Relaxed structures: W2MoSi5C8

The amount of Ge in W2MoSi5C8 was varied, by putting it in place of one C atom (site 1 of 8) in cells of 48 and 16 atoms. In each cell the atoms and the lattice relaxed.

W2MoSi5C8 (R3m), relaxed in HSE06:
{"group": "R3m", "cell": {"a": 3.087, "c": 65.144}, "sites": [["C", "3a", 0, 0, 0.0336], ["C", "3a", 0, 0, 0.1575], ["C", "3a", 0, 0, 0.2817], ["C", "3a", 0, 0, 0.4522], ["C", "3a", 0, 0, 0.5293], ["C", "3a", 0, 0, 0.6535], ["C", "3a", 0, 0, 0.739], ["C", "3a", 0, 0, 0.901], ["Mo", "3a", 0, 0, 0.0009], ["Si", "3a", 0, 0, 0.128], ["Si", "3a", 0, 0, 0.4999], ["Si", "3a", 0, 0, 0.6235], ["Si", "3a", 0, 0, 0.7085], ["Si", "3a", 0, 0, 0.8717], ["W", "3a", 0, 0, 0.249], ["W", "3a", 0, 0, 0.4197]]}

Ge substituting for C (site 1 of 8) in W2MoSi5C8 (R3m), 4.17% Ge, relaxed in r2SCAN:
48
Lattice="-4.7046 2.7162 -0.0001 -0.0001 5.4322 -0.0009 -1.5667 -0.9015 -21.8132" pbc="T T T"
Mo -3.136 1.841 -21.428
C -6.185 3.556 -20.859
C -3.128 3.782 -20.862
C -4.788 6.265 -20.861
Si -1.552 0.904 -18.938
Si -3.133 3.65 -18.907
Si -4.714 6.335 -18.937
C -4.7 2.714 -18.372
C -1.566 2.714 -18.372
C -3.133 5.463 -18.362
W -4.566 2.784 -16.264
W -1.696 2.793 -16.264
W -3.14 5.309 -16.253
C -3.127 1.681 -15.321
C -4.823 4.588 -15.347
C -1.451 4.598 -15.348
Si -3.133 1.792 -13.432
Si -4.716 4.53 -13.443
Si -1.551 4.53 -13.443
C -3.133 3.62 -12.862
C -1.564 0.9 -12.83
C -4.702 6.333 -12.832
Si -1.564 0.903 -10.927
Si -3.132 3.619 -10.942
Si -4.703 6.333 -10.928
C -4.699 2.714 -10.338
C -1.567 2.714 -10.337
C -3.133 5.428 -10.338
Si -4.7 2.714 -8.42
Si -1.566 2.713 -8.411
Si -3.133 5.428 -8.42
C -1.564 0.896 -7.833
C -3.139 3.622 -7.828
C -4.695 6.338 -7.831
W -1.565 1.077 -5.727
W -2.991 3.534 -5.724
W -4.843 6.25 -5.726
C -1.564 4.68 -4.859
C -3.269 1.727 -4.845
C -4.565 4.443 -4.845
Si -4.464 4.387 -2.936
Si -1.564 4.8 -2.949
Si -3.369 7.103 -2.938
C -4.702 2.712 -2.251
C -3.129 5.428 -2.251
Ge -1.564 2.715 -2.024
Mo -4.68 2.704 -0.07
Mo -3.15 5.412 -0.071

Ge substituting for C (site 1 of 8) in W2MoSi5C8 (R3m), 4.17% Ge, relaxed in PBEsol:
48
Lattice="-4.6832 2.7046 -0.0006 0 5.4092 -0.0015 -1.5605 -0.8955 -21.8187" pbc="T T T"
Mo -3.12 1.826 -21.422
C -6.137 3.54 -20.867
C -3.117 3.764 -20.862
C -4.786 6.242 -20.869
Si -1.546 0.9 -18.944
Si -3.119 3.63 -18.918
Si -4.692 6.309 -18.944
C -4.678 2.702 -18.372
C -1.56 2.701 -18.372
C -3.119 5.437 -18.365
W -4.563 2.764 -16.276
W -1.671 2.771 -16.277
W -3.124 5.298 -16.268
C -1.451 4.573 -15.35
C -3.114 1.681 -15.33
C -4.793 4.565 -15.35
Si -3.119 1.788 -13.436
Si -4.691 4.509 -13.445
Si -1.547 4.51 -13.446
C -3.119 3.604 -12.862
C -1.557 0.897 -12.835
C -4.681 6.306 -12.837
Si -1.557 0.9 -10.931
Si -3.118 3.604 -10.945
Si -4.682 6.307 -10.933
C -4.678 2.703 -10.341
C -1.56 2.703 -10.339
C -3.119 5.405 -10.342
Si -4.679 2.703 -8.425
Si -1.559 2.703 -8.415
Si -3.119 5.407 -8.426
C -1.558 0.893 -7.831
C -3.125 3.608 -7.829
C -4.674 6.313 -7.833
W -1.558 1.06 -5.738
W -2.987 3.524 -5.737
W -4.812 6.229 -5.739
C -1.557 4.656 -4.855
C -3.25 1.725 -4.843
C -4.549 4.43 -4.844
Si -1.557 4.794 -2.96
Si -4.437 4.371 -2.949
Si -3.361 7.075 -2.95
C -4.682 2.707 -2.23
C -3.116 5.412 -2.231
Ge -1.557 2.711 -1.997
Mo -4.673 2.699 -0.076
Mo -3.125 5.401 -0.077

Ge substituting for C (site 1 of 8) in W2MoSi5C8 (R3m), 4.17% Ge, relaxed in HSE06:
48
Lattice="-4.6942 2.7106 0.0048 -0.0055 5.4116 0.0022 -1.5457 -0.909 -21.7542" pbc="T T T"
Mo -3.152 1.823 -21.311
C -1.507 0.867 -20.769
C -3.03 3.775 -20.848
C -4.785 6.146 -20.847
Si -1.553 0.896 -18.887
Si -3.116 3.628 -18.877
Si -4.704 6.296 -18.875
C -4.679 2.702 -18.324
C -1.567 2.692 -18.315
C -3.12 5.423 -18.31
W -4.542 2.627 -16.233
W -1.577 2.865 -16.227
W -3.276 5.345 -16.223
C -2.985 1.724 -15.287
C -4.831 4.441 -15.295
C -1.569 4.666 -15.301
Si -3.109 1.796 -13.391
Si -4.7 4.503 -13.396
Si -1.56 4.522 -13.401
C -1.557 0.899 -12.786
C -3.124 3.608 -12.811
C -4.691 6.315 -12.809
Si -1.557 0.901 -10.888
Si -3.123 3.608 -10.901
Si -4.692 6.315 -10.899
C -4.686 2.706 -10.302
C -1.56 2.706 -10.304
C -3.128 5.411 -10.303
Si -4.685 2.705 -8.389
Si -1.559 2.705 -8.384
Si -3.125 5.411 -8.39
C -1.555 0.892 -7.804
C -3.127 3.61 -7.802
C -4.682 6.316 -7.796
W -1.552 1.056 -5.702
W -2.987 3.518 -5.704
W -4.828 6.249 -5.696
C -3.239 1.718 -4.826
C -4.552 4.445 -4.843
C -1.569 4.653 -4.831
Si -4.449 4.371 -2.91
Si -1.55 4.776 -2.921
Si -3.355 7.068 -2.916
C -4.674 2.699 -2.25
C -3.113 5.401 -2.248
Ge -1.552 2.699 -1.98
Mo -4.558 2.774 -0.082
Mo -3.128 5.26 -0.082

Ge substituting for C (site 1 of 8) in W2MoSi5C8 (R3m), 12.5% Ge, relaxed in r2SCAN:
16
Lattice="1.5474 2.6801 0 -1.5474 2.6801 0 0 -1.7867 23.3447" pbc="T T T"
Mo 0 0 0.551
C 0 1.787 1.562
Si 0 1.787 3.456
C 0 3.573 4.047
W 0 3.573 6.16
C 0 0 7.103
Si 0 0 9.015
C 0 1.787 9.609
Si 0 1.787 11.529
C 0 3.573 12.119
Si 0 3.573 14.051
C 0 1.787 14.64
W 0 1.787 16.759
C 0 0 17.744
Si 0 0 19.6
Ge 0 3.573 21.374

Ge substituting for C (site 1 of 8) in W2MoSi5C8 (R3m), 12.5% Ge, relaxed in PBEsol (doubtful: the result may have an error that comes from the set-up or the analysis):
16
Lattice="1.5342 2.6572 0 -1.5342 2.6572 0 0 -1.7715 23.583" pbc="T T T"
Mo 0 0 0.607
C 0 1.771 1.639
Si 0 1.771 3.535
C 0 3.543 4.132
W 0 3.543 6.236
C 0 0 7.2
Si 0 0 9.109
C 0 1.771 9.71
Si 0 1.771 11.625
C 0 3.543 12.224
Si 0 3.543 14.15
C 0 1.771 14.751
W 0 1.771 16.853
C 0 0 17.865
Si 0 0 19.735
Ge 0 3.543 21.676

Ge substituting for C (site 1 of 8) in W2MoSi5C8 (R3m), 12.5% Ge, relaxed in HSE06 (doubtful: the result may have an error that comes from the set-up or the analysis):
16
Lattice="1.5368 2.6618 0 -1.5368 2.6618 0 0 -1.7745 23.5057" pbc="T T T"
Mo 0 0 0.61
C 0 1.775 1.634
Si 0 1.775 3.522
C 0 3.549 4.12
W 0 3.549 6.222
C 0 0 7.162
Si 0 0 9.081
C 0 1.775 9.67
Si 0 1.775 11.59
C 0 3.549 12.179
Si 0 3.549 14.107
C 0 1.775 14.699
W 0 1.775 16.811
C 0 0 17.799
Si 0 0 19.674
Ge 0 3.549 21.606
